Relaxed structures: Cs2Cd2OSe2

Films of Cs2Cd2OSe2 with (010) faces were cut to different thicknesses. Each has the bulk's composition, and bare surfaces. Indices refer to the conventional cell of the ordered crystal (C2/m). The in-plane lattice was held at the bulk's, and all atoms relaxed.

Cs2Cd2OSe2 (C2/m), relaxed in r2SCAN+D4:
{"group": "C2/m", "cell": {"a": 13.384, "b": 4.361, "c": 8.217, "beta": 121.46}, "sites": [["Cd", "4i", 0.1764, 0, 0.071], ["Cs", "4i", 0.0508, 0.5, 0.3035], ["O", "2a", 0, 0, 0], ["Se", "4i", 0.1951, 0, 0.7494]]}

The (010) surface of Cs2Cd2OSe2 (C2/m), 4.3 Å film, relaxed in HSE06:
14
Lattice="11.5648 -0.0734 0 -0.9384 8.2921 0 0 0 15.1626" pbc="T T F"
Cs 9.63 1.854 5.476
Cs 0.996 6.365 5.476
O 0 0 6.249
Cd 1.386 1.218 7.221
Cd 9.24 7.001 7.221
Se 3.847 0.367 7.449
Se 6.779 7.852 7.449
Se 1.466 3.742 7.714
Se 9.16 4.476 7.714
Cd 3.927 2.892 7.941
Cd 6.699 5.327 7.941
O 5.313 4.109 8.914
Cs 7.248 2.182 9.687
Cs 3.379 6.036 9.687

The (010) surface of Cs2Cd2OSe2 (C2/m), 4.3 Å film, relaxed in PBEsol:
14
Lattice="11.3782 -0.0001 0 -0.8719 8.1124 0 0 0 15.1626" pbc="T T F"
Cs 9.468 1.919 5.508
Cs 1.038 6.193 5.508
O 0 0 6.2
Cd 1.388 1.195 7.202
Cd 9.119 6.917 7.202
Se 3.858 0.38 7.323
Se 6.649 7.732 7.323
Se 1.396 3.676 7.84
Se 9.111 4.436 7.84
Cd 3.866 2.861 7.96
Cd 6.641 5.252 7.96
O 5.253 4.056 8.962
Cs 7.163 2.137 9.655
Cs 3.343 5.975 9.655

The (010) surface of Cs2Cd2OSe2 (C2/m), 4.3 Å film, relaxed in r2SCAN:
14
Lattice="11.5363 -0.0276 0 -0.9036 8.2304 0 0 0 15.1626" pbc="T T F"
Cs 9.613 1.915 5.467
Cs 1.019 6.288 5.467
O 0 0 6.23
Cd 1.388 1.211 7.219
Cd 9.245 6.991 7.219
Se 3.866 0.38 7.373
Se 6.767 7.823 7.373
Se 1.45 3.721 7.79
Se 9.182 4.482 7.79
Cd 3.929 2.89 7.944
Cd 6.704 5.313 7.944
O 5.316 4.101 8.933
Cs 7.239 2.159 9.696
Cs 3.393 6.044 9.696

The (010) surface of Cs2Cd2OSe2 (C2/m), 4.3 Å film, relaxed in r2SCAN+D4:
14
Lattice="11.4765 -0.0056 0 -0.8833 8.1779 0 0 0 15.1626" pbc="T T F"
Cs 9.541 1.924 5.438
Cs 1.052 6.248 5.438
O 0 0 6.199
Cd 1.375 1.211 7.205
Cd 9.218 6.961 7.205
Se 3.851 0.372 7.367
Se 6.742 7.8 7.367
Se 1.446 3.714 7.796
Se 9.147 4.459 7.796
Cd 3.921 2.875 7.957
Cd 6.672 5.297 7.957
O 5.297 4.086 8.963
Cs 7.232 2.156 9.724
Cs 3.361 6.016 9.724

The (010) surface of Cs2Cd2OSe2 (C2/m), 6.5 Å film, relaxed in HSE06:
21
Lattice="11.5648 -0.0734 0 -0.9384 8.2921 0 0 0 17.3251" pbc="T T F"
Se 3 0.644 6.259
Se 7.626 7.575 6.259
Cs 10.911 1.892 6.466
Cs -0.284 6.326 6.466
Cd 3.601 3.044 6.797
Cd 7.026 5.175 6.797
O 5.313 4.109 6.971
O 0 0 8.663
Cd 1.971 0.844 8.663
Cs 6.486 1.846 8.663
Se 1.71 3.803 8.663
Se 8.916 4.416 8.663
Cs 4.141 6.373 8.663
Cd 8.656 7.374 8.663
O 5.313 4.109 10.354
Cd 3.601 3.044 10.528
Cd 7.026 5.175 10.528
Cs 10.911 1.892 10.859
Cs -0.284 6.326 10.859
Se 3 0.644 11.066
Se 7.626 7.575 11.066

The (010) surface of Cs2Cd2OSe2 (C2/m), 6.5 Å film, relaxed in PBEsol:
21
Lattice="11.3782 -0.0001 0 -0.8719 8.1124 0 0 0 17.3251" pbc="T T F"
Se 2.965 0.614 6.262
Se 7.541 7.498 6.262
Cs 10.758 1.924 6.505
Cs -0.252 6.189 6.505
Cd 3.544 2.996 6.825
Cd 6.962 5.116 6.825
O 5.253 4.056 7.038
O 0 0 8.663
Cd 1.982 0.832 8.663
Cs 6.397 1.842 8.663
Se 1.666 3.753 8.663
Se 8.84 4.36 8.663
Cs 4.11 6.27 8.663
Cd 8.525 7.28 8.663
O 5.253 4.056 10.287
Cd 3.544 2.996 10.5
Cd 6.962 5.116 10.5
Cs 10.758 1.924 10.821
Cs -0.252 6.189 10.821
Se 2.965 0.614 11.063
Se 7.541 7.498 11.063

The (010) surface of Cs2Cd2OSe2 (C2/m), 6.5 Å film, relaxed in r2SCAN:
21
Lattice="11.5363 -0.0276 0 -0.9036 8.2304 0 0 0 17.3251" pbc="T T F"
Se 3.018 0.636 6.264
Se 7.615 7.566 6.264
Cs 10.887 1.939 6.462
Cs -0.254 6.264 6.462
Cd 3.598 3.039 6.82
Cd 7.035 5.164 6.82
O 5.316 4.101 7.005
O 0 0 8.663
Cd 1.977 0.836 8.663
Cs 6.468 1.826 8.663
Se 1.7 3.806 8.663
Se 8.933 4.396 8.663
Cs 4.164 6.377 8.663
Cd 8.656 7.367 8.663
O 5.316 4.101 10.32
Cd 3.598 3.039 10.505
Cd 7.035 5.164 10.505
Cs 10.887 1.939 10.863
Cs -0.254 6.264 10.863
Se 3.018 0.636 11.061
Se 7.615 7.566 11.061

The (010) surface of Cs2Cd2OSe2 (C2/m), 6.5 Å film, relaxed in r2SCAN+D4:
21
Lattice="11.4765 -0.0056 0 -0.8833 8.1779 0 0 0 17.3251" pbc="T T F"
Se 3.018 0.621 6.266
Se 7.576 7.551 6.266
Cs 10.835 1.954 6.455
Cs -0.242 6.218 6.455
Cd 3.58 3.026 6.82
Cd 7.014 5.146 6.82
O 5.297 4.086 7.007
O 0 0 8.663
Cd 1.976 0.827 8.663
Cs 6.44 1.819 8.663
Se 1.687 3.793 8.663
Se 8.906 4.38 8.663
Cs 4.153 6.353 8.663
Cd 8.617 7.345 8.663
O 5.297 4.086 10.318
Cd 3.58 3.026 10.505
Cd 7.014 5.146 10.505
Cs 10.835 1.954 10.87
Cs -0.242 6.218 10.87
Se 3.018 0.621 11.059
Se 7.576 7.551 11.059

The (010) surface of Cs2Cd2OSe2 (C2/m), 8.7 Å film, relaxed in HSE06:
28
Lattice="11.5648 -0.0734 0 -0.9384 8.2921 0 0 0 19.4877" pbc="T T F"
Se 3.079 0.548 6.34
Se 7.547 7.671 6.34
Cs 10.923 1.877 6.502
Cs -0.297 6.342 6.502
Cd 3.629 2.982 6.739
Cd 6.998 5.237 6.739
O 5.313 4.109 6.956
Cs 6.404 1.862 8.513
Cs 4.222 6.357 8.513
O 0 0 8.566
Se 1.782 3.688 8.621
Se 8.845 4.53 8.621
Cd 1.939 0.836 8.744
Cd 8.688 7.382 8.744
Cd 3.375 3.273 10.744
Cd 7.252 4.946 10.744
Se 3.531 0.421 10.867
O 5.313 4.109 10.922
Se 7.095 7.798 10.867
Cs 10.474 2.174 10.975
Cs 0.153 6.044 10.975
O 0 0 12.532
Cd 1.684 1.128 12.749
Cd 8.942 7.091 12.749
Cs 5.955 2.159 12.986
Cs 4.671 6.06 12.986
Se 2.234 3.561 13.147
Se 8.393 4.657 13.147

The (010) surface of Cs2Cd2OSe2 (C2/m), 8.7 Å film, relaxed in PBEsol:
28
Lattice="11.3782 -0.0001 0 -0.8719 8.1124 0 0 0 19.4877" pbc="T T F"
Se 3.045 0.507 6.372
Se 7.461 7.605 6.372
Cs 10.762 1.918 6.556
Cs -0.256 6.194 6.556
Cd 3.575 2.932 6.751
Cd 6.931 5.181 6.751
O 5.253 4.056 7.012
O 0 0 8.604
Cs 6.28 1.879 8.58
Se 1.744 3.645 8.613
Se 8.762 4.467 8.613
Cs 4.227 6.233 8.58
Cd 1.947 0.828 8.762
Cd 8.559 7.284 8.762
Cd 3.306 3.228 10.726
Cd 7.2 4.884 10.726
Se 3.509 0.411 10.874
Cs 10.352 2.177 10.908
O 5.253 4.056 10.884
Cs 0.155 5.935 10.908
Se 6.997 7.701 10.874
O 0 0 12.476
Cd 1.678 1.125 12.737
Cd 8.828 6.988 12.737
Cs 5.869 2.138 12.932
Cs 4.637 5.974 12.932
Se 2.208 3.549 13.116
Se 8.299 4.563 13.116

The (010) surface of Cs2Cd2OSe2 (C2/m), 8.7 Å film, relaxed in r2SCAN:
28
Lattice="11.5363 -0.0276 0 -0.9036 8.2304 0 0 0 19.4877" pbc="T T F"
Se 3.087 0.531 6.346
Se 7.546 7.672 6.346
Cs 10.893 1.932 6.506
Cs -0.26 6.271 6.506
Cd 3.633 2.968 6.73
Cd 7 5.235 6.73
O 5.316 4.101 6.96
O 0 0 8.602
Cs 6.361 1.878 8.56
Se 1.785 3.681 8.61
Se 8.848 4.522 8.61
Cs 4.272 6.325 8.56
Cd 1.949 0.832 8.746
Cd 8.684 7.371 8.746
Cd 3.368 3.269 10.742
Cd 7.265 4.934 10.742
Se 3.532 0.42 10.877
Cs 10.492 2.196 10.928
O 5.316 4.101 10.885
Cs 0.141 6.007 10.928
Se 7.101 7.782 10.877
O 0 0 12.527
Cd 1.684 1.133 12.758
Cd 8.949 7.069 12.758
Cs 5.96 2.142 12.981
Cs 4.673 6.061 12.981
Se 2.229 3.57 13.142
Se 8.403 4.632 13.142

The (010) surface of Cs2Cd2OSe2 (C2/m), 8.7 Å film, relaxed in r2SCAN+D4:
28
Lattice="11.4765 -0.0056 0 -0.8833 8.1779 0 0 0 19.4877" pbc="T T F"
Se 3.086 0.514 6.355
Se 7.507 7.658 6.355
Cs 10.839 1.948 6.504
Cs -0.246 6.224 6.504
Cd 3.614 2.955 6.726
Cd 6.979 5.217 6.726
O 5.297 4.086 6.957
O 0 0 8.61
Cs 6.326 1.877 8.568
Se 1.773 3.67 8.606
Se 8.82 4.503 8.606
Cs 4.267 6.295 8.568
Cd 1.948 0.826 8.75
Cd 8.645 7.346 8.75
Cd 3.349 3.26 10.738
Cd 7.244 4.912 10.738
Se 3.524 0.416 10.882
Cs 10.447 2.204 10.92
O 5.297 4.086 10.877
Cs 0.146 5.969 10.92
Se 7.069 7.756 10.882
O 0 0 12.531
Cd 1.682 1.131 12.761
Cd 8.911 7.041 12.761
Cs 5.934 2.133 12.984
Cs 4.66 6.04 12.984
Se 2.21 3.572 13.133
Se 8.383 4.6 13.133

The (010) surface of Cs2Cd2OSe2 (C2/m), 10.8 Å film, relaxed in HSE06:
35
Lattice="11.5648 -0.0734 0 -0.9384 8.2921 0 0 0 21.6503" pbc="T T F"
Se 3.027 0.606 6.245
Se 7.599 7.612 6.245
Cs 10.878 1.895 6.473
Cs -0.252 6.323 6.473
Cd 3.609 3.022 6.72
Cd 7.017 5.197 6.72
O 5.313 4.109 6.966
O 0 0 8.617
Cd 1.942 0.886 8.643
Cs 6.339 1.914 8.622
Se 1.785 3.729 8.631
Se 8.841 4.489 8.631
Cs 4.287 6.305 8.622
Cd 8.684 7.333 8.643
Se 3.444 0.526 10.825
Cs 10.749 2.004 10.825
Cd 3.382 3.294 10.825
O 5.313 4.109 10.825
Cd 7.245 4.925 10.825
Cs -0.122 6.214 10.825
Se 7.182 7.693 10.825
O 0 0 13.033
Cd 1.942 0.886 13.007
Cs 6.339 1.914 13.028
Se 1.785 3.729 13.019
Se 8.841 4.489 13.019
Cs 4.287 6.305 13.028
Cd 8.684 7.333 13.007
O 5.313 4.109 14.684
Cd 3.609 3.022 14.93
Cd 7.017 5.197 14.93
Cs 10.878 1.895 15.177
Cs -0.252 6.323 15.177
Se 3.027 0.606 15.405
Se 7.599 7.612 15.405

The (010) surface of Cs2Cd2OSe2 (C2/m), 10.8 Å film, relaxed in PBEsol:
35
Lattice="11.3782 -0.0001 0 -0.8719 8.1124 0 0 0 21.6503" pbc="T T F"
Se 2.99 0.579 6.273
Se 7.516 7.533 6.273
Cs 10.717 1.937 6.543
Cs -0.211 6.176 6.543
Cd 3.553 2.978 6.763
Cd 6.954 5.134 6.763
O 5.253 4.056 7.059
O 0 0 8.639
Cd 1.947 0.877 8.662
Cs 6.235 1.914 8.68
Se 1.744 3.69 8.657
Se 8.762 4.422 8.657
Cs 4.272 6.199 8.68
Cd 8.559 7.235 8.662
Se 3.426 0.515 10.825
Cs 10.607 2.01 10.825
Cd 3.317 3.254 10.825
O 5.253 4.056 10.825
Cd 7.19 4.859 10.825
Cs -0.101 6.102 10.825
Se 7.08 7.598 10.825
O 0 0 13.011
Cd 1.947 0.877 12.988
Cs 6.235 1.914 12.97
Se 1.744 3.69 12.993
Se 8.762 4.422 12.993
Cs 4.272 6.199 12.97
Cd 8.559 7.235 12.988
O 5.253 4.056 14.591
Cd 3.553 2.978 14.887
Cd 6.954 5.134 14.887
Cs 10.717 1.937 15.107
Cs -0.211 6.176 15.107
Se 2.99 0.579 15.378
Se 7.516 7.533 15.378

The (010) surface of Cs2Cd2OSe2 (C2/m), 10.8 Å film, relaxed in r2SCAN:
35
Lattice="11.5363 -0.0276 0 -0.9036 8.2304 0 0 0 21.6503" pbc="T T F"
Se 3.051 0.591 6.253
Se 7.582 7.612 6.253
Cs 10.848 1.949 6.475
Cs -0.215 6.253 6.475
Cd 3.611 3.012 6.732
Cd 7.022 5.191 6.732
O 5.316 4.101 6.994
O 0 0 8.61
Cd 1.947 0.883 8.64
Cs 6.319 1.904 8.639
Se 1.783 3.73 8.632
Se 8.85 4.473 8.632
Cs 4.314 6.299 8.639
Cd 8.686 7.32 8.64
Se 3.441 0.532 10.825
Cs 10.74 2.031 10.825
Cd 3.375 3.299 10.825
O 5.316 4.101 10.825
Cd 7.258 4.904 10.825
Cs -0.107 6.172 10.825
Se 7.191 7.67 10.825
O 0 0 13.04
Cd 1.947 0.883 13.01
Cs 6.319 1.904 13.011
Se 1.783 3.73 13.018
Se 8.85 4.473 13.018
Cs 4.314 6.299 13.011
Cd 8.686 7.32 13.01
O 5.316 4.101 14.656
Cd 3.611 3.012 14.918
Cd 7.022 5.191 14.918
Cs 10.848 1.949 15.175
Cs -0.215 6.253 15.175
Se 3.051 0.591 15.397
Se 7.582 7.612 15.397

The (010) surface of Cs2Cd2OSe2 (C2/m), 10.8 Å film, relaxed in r2SCAN+D4:
35
Lattice="11.4765 -0.0056 0 -0.8833 8.1779 0 0 0 21.6503" pbc="T T F"
Se 3.055 0.574 6.267
Se 7.538 7.598 6.267
Cs 10.796 1.965 6.476
Cs -0.203 6.207 6.476
Cd 3.592 2.999 6.74
Cd 7.001 5.173 6.74
O 5.297 4.086 7.001
O 0 0 8.615
Cd 1.945 0.876 8.647
Cs 6.292 1.896 8.643
Se 1.768 3.72 8.636
Se 8.825 4.453 8.636
Cs 4.301 6.276 8.643
Cd 8.648 7.296 8.647
Se 3.438 0.528 10.825
Cs 10.686 2.042 10.825
Cd 3.357 3.29 10.825
O 5.297 4.086 10.825
Cd 7.236 4.882 10.825
Cs -0.093 6.13 10.825
Se 7.156 7.644 10.825
O 0 0 13.036
Cd 1.945 0.876 13.004
Cs 6.292 1.896 13.007
Se 1.768 3.72 13.014
Se 8.825 4.453 13.014
Cs 4.301 6.276 13.007
Cd 8.648 7.296 13.004
O 5.297 4.086 14.65
Cd 3.592 2.999 14.91
Cd 7.001 5.173 14.91
Cs 10.796 1.965 15.175
Cs -0.203 6.207 15.175
Se 3.055 0.574 15.384
Se 7.538 7.598 15.384
